Trigonal MgScAu4Zn2 from first principles

This crystal was built from MgScAu4Zn2 (R-3m) by rearranging the Sc and Zn atoms into a pattern of space group R3m.

How was it computed?
r2SCAN: meta-GGA DFT (VASP), gave the structure
PBEsol: plane-wave DFT (VASP), relaxed for itself
MACE-MPA-0: machine-learned potential, relaxed for itself

Computing times, on virtual CPUs of a shared AMD EPYC server
Method | k-points | One run
r2SCAN (VASP) | 8×8×8 | 8.2 min on 16 CPUs
PBEsol (VASP) | 8×8×8 | 2.7 min on 12 CPUs
v2-sregTM (VASP) | 8×8×8 | 7.4 min on 16 CPUs
MACE-MPA-0 | n/a | under 1 s on 1 CPU
One run is the wall time to compute the 16-atom cell from scratch, at fixed geometry with those k-points, plus any analysis of its bands, orbitals and charges, which differs between methods.

The density of states is a broadened average over interpolated bands, and can be 20% or more from the value at the Fermi level itself.

Where are the atoms?
Trigonal, R3m (No. 160, hexagonal axes), with a = 4.553 Å, c = 45.591 Å
Mg 3a (0, 0, 0.2496), 3a (0, 0, 0.7493)
Sc 3a (0, 0, 0.9993), 3a (0, 0, 0.1270)
Zn 3a (0, 0, 0.4986), 3a (0, 0, 0.6246), 3a (0, 0, 0.8777), 3a (0, 0, 0.3735)
Au 3a (0, 0, 0.5599), 3a (0, 0, 0.0629), 3a (0, 0, 0.9372), 3a (0, 0, 0.4346), 3a (0, 0, 0.1890), 3a (0, 0, 0.6887), 3a (0, 0, 0.3093), 3a (0, 0, 0.8189)

What is known of its stability?
At 0 K, MACE-MPA-0 finds no imaginary vibration in a supercell of 64 atoms. In r2SCAN another ordering, of space group R-3m, lies 14 meV/atom lower.

What does the calculation predict?
Property | r2SCAN | PBEsol | MACE-MPA-0
Formation energy (eV/atom) | −0.518 | −0.502 | −0.494
Volume per atom (Å³) | 17.05 | 16.67 | 17.48
Bulk modulus (GPa) | n/a | n/a | 94
Density of states within 0.4 eV of E_F (states/eV per atom) | 0.35 | 0.36 | n/a

It has no band gap in r2SCAN, and the states at the Fermi level are mainly Sc d, Au d and Au p.